Relaxed structures: CaTiF6

Biaxial strain was applied to CaTiF6 in the (001) plane. Positive strain is tensile. The atoms and the rest of the lattice relaxed, so that the only stress is the imposed one.

CaTiF6 (Fm-3m), relaxed in HSE06 (VASP):
{"group": "Fm-3m", "cell": {"a": 8.265}, "sites": [["Ca", "4a", 0, 0, 0], ["F", "24e", 0, 0, 0.274], ["Ti", "4b", 0, 0, 0.5]]}

CaTiF6 (Fm-3m), -1% biaxial strain in the (001) plane, relaxed in HSE06 (VASP):
{"group": "I4/mmm", "cell": {"a": 5.786, "c": 8.278}, "sites": [["Ca", "2a", 0, 0, 0], ["F", "4e", 0, 0, 0.2744], ["F", "8h", 0.2273, 0.2273, 0.5], ["Ti", "2b", 0, 0, 0.5]]}

CaTiF6 (Fm-3m), -1% biaxial strain in the (001) plane, relaxed in PBEsol (Quantum ESPRESSO):
{"group": "I4/mmm", "cell": {"a": 5.757, "c": 8.237}, "sites": [["Ca", "2a", 0, 0, 0], ["F", "4e", 0, 0, 0.2731], ["F", "8h", 0.2286, 0.2286, 0.5], ["Ti", "2b", 0, 0, 0.5]]}

CaTiF6 (Fm-3m), -1% biaxial strain in the (001) plane, relaxed in r2SCAN (VASP):
{"group": "I4/mmm", "cell": {"a": 5.781, "c": 8.268}, "sites": [["Ca", "2a", 0, 0, 0], ["F", "4e", 0, 0, 0.2732], ["F", "8h", 0.2283, 0.2283, 0.5], ["Ti", "2b", 0, 0, 0.5]]}

CaTiF6 (Fm-3m), +1% biaxial strain in the (001) plane, relaxed in HSE06 (VASP):
{"group": "I4/mmm", "cell": {"a": 5.903, "c": 8.252}, "sites": [["Ca", "2a", 0, 0, 0], ["F", "4e", 0, 0, 0.2736], ["F", "8h", 0.2246, 0.2246, 0.5], ["Ti", "2b", 0, 0, 0.5]]}

CaTiF6 (Fm-3m), +1% biaxial strain in the (001) plane, relaxed in PBEsol (Quantum ESPRESSO):
{"group": "I4/mmm", "cell": {"a": 5.873, "c": 8.211}, "sites": [["Ca", "2a", 0, 0, 0], ["F", "4e", 0, 0, 0.2723], ["F", "8h", 0.2259, 0.2259, 0.5], ["Ti", "2b", 0, 0, 0.5]]}

CaTiF6 (Fm-3m), +1% biaxial strain in the (001) plane, relaxed in r2SCAN (VASP):
{"group": "I4/mmm", "cell": {"a": 5.897, "c": 8.247}, "sites": [["Ca", "2a", 0, 0, 0], ["F", "4e", 0, 0, 0.2727], ["F", "8h", 0.2257, 0.2257, 0.5], ["Ti", "2b", 0, 0, 0.5]]}

CaTiF6 (Fm-3m), +2% biaxial strain in the (001) plane, relaxed in HSE06 (VASP):
{"group": "I4/mmm", "cell": {"a": 5.961, "c": 8.24}, "sites": [["Ca", "2a", 0, 0, 0], ["F", "4e", 0, 0, 0.2731], ["F", "8h", 0.223, 0.223, 0.5], ["Ti", "2b", 0, 0, 0.5]]}

CaTiF6 (Fm-3m), +2% biaxial strain in the (001) plane, relaxed in PBEsol (Quantum ESPRESSO):
{"group": "I4/mmm", "cell": {"a": 5.931, "c": 8.199}, "sites": [["Ca", "2a", 0, 0, 0], ["F", "4e", 0, 0, 0.2718], ["F", "8h", 0.2243, 0.2243, 0.5], ["Ti", "2b", 0, 0, 0.5]]}

CaTiF6 (Fm-3m), +2% biaxial strain in the (001) plane, relaxed in r2SCAN (VASP):
{"group": "I4/mmm", "cell": {"a": 5.956, "c": 8.237}, "sites": [["Ca", "2a", 0, 0, 0], ["F", "4e", 0, 0, 0.2723], ["F", "8h", 0.2242, 0.2242, 0.5], ["Ti", "2b", 0, 0, 0.5]]}

CaTiF6 (Fm-3m), +2% biaxial strain in the (001) plane, other dimensions held, relaxed in HSE06 (VASP):
{"group": "I4/mmm", "cell": {"a": 5.961, "c": 8.265}, "sites": [["Ca", "2a", 0, 0, 0], ["F", "4e", 0, 0, 0.2736], ["F", "8h", 0.2231, 0.2231, 0.5], ["Ti", "2b", 0, 0, 0.5]]}

CaTiF6 (Fm-3m), +2% biaxial strain in the (001) plane, other dimensions held, relaxed in PBEsol (Quantum ESPRESSO):
{"group": "I4/mmm", "cell": {"a": 5.931, "c": 8.224}, "sites": [["Ca", "2a", 0, 0, 0], ["F", "4e", 0, 0, 0.2723], ["F", "8h", 0.2244, 0.2244, 0.5], ["Ti", "2b", 0, 0, 0.5]]}

CaTiF6 (Fm-3m), +2% biaxial strain in the (001) plane, other dimensions held, relaxed in r2SCAN (VASP):
{"group": "I4/mmm", "cell": {"a": 5.956, "c": 8.258}, "sites": [["Ca", "2a", 0, 0, 0], ["F", "4e", 0, 0, 0.2726], ["F", "8h", 0.2242, 0.2242, 0.5], ["Ti", "2b", 0, 0, 0.5]]}
